Relaxed structures: B5N3As2

In B5N3As2, one As atom in 6 (site 1 of 2) was replaced by Si, Sb or Te. All runs used one cell of 30 atoms, in which the atoms and the lattice relaxed.

Si substituting for As (site 1 of 2) in B5N3As2 (Cm), 1 in 6, relaxed in r2SCAN:
30
Lattice="4.7727 -4.251 0.0059 4.7727 4.251 0.0059 -3.4633 0 6.3087" pbc="T T T"
N 5.156 -2.835 0.748
N 5.182 0 0.746
N 5.156 2.835 0.748
B 1.978 -1.353 0.967
B 6.762 0 0.977
B 1.978 1.353 0.967
As 2.594 -2.802 2.22
B 4.539 -2.834 2.171
B 4.515 0 2.151
As 2.594 2.802 2.22
B 4.539 2.834 2.171
Si 2.614 0 2.257
As 4.827 -1.404 3.499
As 0.09 0 3.49
As 4.827 1.404 3.499
B 1.917 -2.83 4.176
B 1.958 0 4.153
B 1.917 2.83 4.176
N 2.211 -1.428 4.999
N -2.56 0 4.979
N 2.211 1.428 4.999
B 3.775 -1.431 5.269
B -0.986 0 5.257
B 3.775 1.431 5.269
N -0.498 -1.409 6.007
N 4.276 0 6.024
N -0.498 1.409 6.007
B 1.278 -1.416 6.281
B 6.036 0 6.29
B 1.278 1.416 6.281

Si substituting for As (site 1 of 2) in B5N3As2 (Cm), 1 in 6, relaxed in PBEsol:
30
Lattice="4.7428 -4.2258 0.0046 4.7428 4.2258 0.0046 -3.4432 0 6.3109" pbc="T T T"
N 5.12 -2.819 0.735
N 5.144 0 0.735
N 5.12 2.819 0.735
B 1.96 -1.344 0.956
B 6.714 0 0.969
B 1.96 1.344 0.956
B 4.493 0 2.137
As 2.572 -2.783 2.225
B 4.518 -2.817 2.157
As 2.572 2.783 2.225
B 4.518 2.817 2.157
Si 2.591 0 2.267
As 4.794 -1.395 3.499
As 0.089 0 3.491
As 4.794 1.395 3.499
B 1.914 -2.813 4.189
B 1.955 0 4.172
B 1.914 2.813 4.189
N 2.196 -1.418 5.003
N -2.544 0 4.983
N 2.196 1.418 5.003
B 3.753 -1.421 5.28
B -0.978 0 5.268
B 3.753 1.421 5.28
N -0.485 -1.401 6.009
N 4.258 0 6.024
N -0.485 1.401 6.009
B 1.251 -1.407 6.281
B 5.982 0 6.288
B 1.251 1.407 6.281

Sb substituting for As (site 1 of 2) in B5N3As2 (Cm), 1 in 6, relaxed in r2SCAN:
30
Lattice="4.8158 -4.3912 -0.0077 4.8158 4.3912 -0.0077 -3.5127 0 6.3137" pbc="T T T"
N 5.186 -2.904 0.734
N 5.258 0 0.743
N 5.186 2.904 0.734
B 1.972 -1.524 0.928
B 1.972 1.524 0.928
B 6.861 0 0.974
As 2.6 -2.934 2.17
B 4.568 -2.92 2.175
Sb 2.6 0 2.22
B 4.703 0 2.193
As 2.6 2.934 2.17
B 4.568 2.92 2.175
As 4.892 -1.473 3.481
As 0.025 0 3.499
As 4.892 1.473 3.481
B 1.929 -2.908 4.155
B 1.929 2.908 4.155
B 1.887 0 4.256
N 2.221 -1.464 5.009
N -2.613 0 4.989
N 2.221 1.464 5.009
B 3.805 -1.471 5.24
B -1.048 0 5.247
B 3.805 1.471 5.24
N -0.536 -1.477 5.98
N 4.324 0 5.997
N -0.536 1.477 5.98
B 1.28 -1.478 6.286
B 6.048 0 6.25
B 1.28 1.478 6.286

Sb substituting for As (site 1 of 2) in B5N3As2 (Cm), 1 in 6, relaxed in PBEsol:
30
Lattice="4.781 -4.3451 -0.0091 4.781 4.3451 -0.0091 -3.4891 0 6.3322" pbc="T T T"
N 5.145 -2.881 0.722
N 5.209 0 0.728
N 5.145 2.881 0.722
B 1.953 -1.509 0.909
B 1.953 1.509 0.909
B 6.796 0 0.951
As 2.577 -2.905 2.187
B 4.545 -2.892 2.161
Sb 2.579 0 2.24
B 4.682 0 2.181
As 2.577 2.905 2.187
B 4.545 2.892 2.161
As 4.856 -1.459 3.493
As 0.019 0 3.515
As 4.856 1.459 3.493
B 1.928 -2.878 4.186
B 1.928 2.878 4.186
B 1.879 0 4.284
N 2.202 -1.45 5.024
N -2.593 0 5.007
N 2.202 1.45 5.024
B 3.776 -1.449 5.268
B -1.033 0 5.278
B 3.776 1.449 5.268
N -0.517 -1.459 5.999
N 4.292 0 6.01
N -0.517 1.459 5.999
B 1.242 -1.458 6.299
B 5.999 0 6.27
B 1.242 1.458 6.299

Te substituting for As (site 1 of 2) in B5N3As2 (Cm), 1 in 6, relaxed in r2SCAN:
30
Lattice="4.7749 -4.3913 -0.0183 4.7749 4.3913 -0.0183 -3.4969 0 6.3748" pbc="T T T"
N 5.155 -2.907 0.723
N 5.19 0 0.737
N 5.155 2.907 0.723
B 1.969 -1.552 0.902
B 1.969 1.552 0.902
B 6.794 0 0.951
As 2.573 -2.946 2.182
B 4.545 -2.923 2.176
Te 2.548 0 2.226
B 4.67 0 2.198
As 2.573 2.946 2.182
B 4.545 2.923 2.176
As 4.831 -1.478 3.506
As -0.003 0 3.535
As 4.831 1.478 3.506
B 1.913 -2.917 4.184
B 1.913 2.917 4.184
B 1.837 0 4.335
N 2.183 -1.449 5.045
N -2.6 0 5.041
N 2.183 1.449 5.045
B 3.762 -1.452 5.29
B -1.042 0 5.309
B 3.762 1.452 5.29
N -0.527 -1.478 6.043
N 4.275 0 6.034
N -0.527 1.478 6.043
B 1.232 -1.472 6.333
B 5.983 0 6.283
B 1.232 1.472 6.333

Te substituting for As (site 1 of 2) in B5N3As2 (Cm), 1 in 6, relaxed in PBEsol:
30
Lattice="4.7464 -4.3586 -0.0205 4.7464 4.3586 -0.0205 -3.4789 0 6.3761" pbc="T T T"
N 5.12 -2.891 0.711
N 5.151 0 0.72
N 5.12 2.891 0.711
B 1.953 -1.541 0.89
B 6.743 0 0.933
B 1.953 1.541 0.89
As 2.55 -2.926 2.187
B 4.524 -2.902 2.159
Te 2.528 0 2.232
B 4.65 0 2.182
As 2.55 2.926 2.187
B 4.524 2.902 2.159
As 4.799 -1.468 3.504
As -0.011 0 3.536
As 4.799 1.468 3.504
B 1.91 -2.895 4.2
B 1.91 2.895 4.2
B 1.831 0 4.343
N 2.169 -1.444 5.044
N -2.584 0 5.045
N 2.169 1.444 5.044
B 3.739 -1.44 5.302
B -1.03 0 5.326
B 3.739 1.44 5.302
N -0.515 -1.464 6.043
N 4.25 0 6.031
N -0.515 1.464 6.043
B 1.206 -1.459 6.33
B 5.941 0 6.285
B 1.206 1.459 6.33
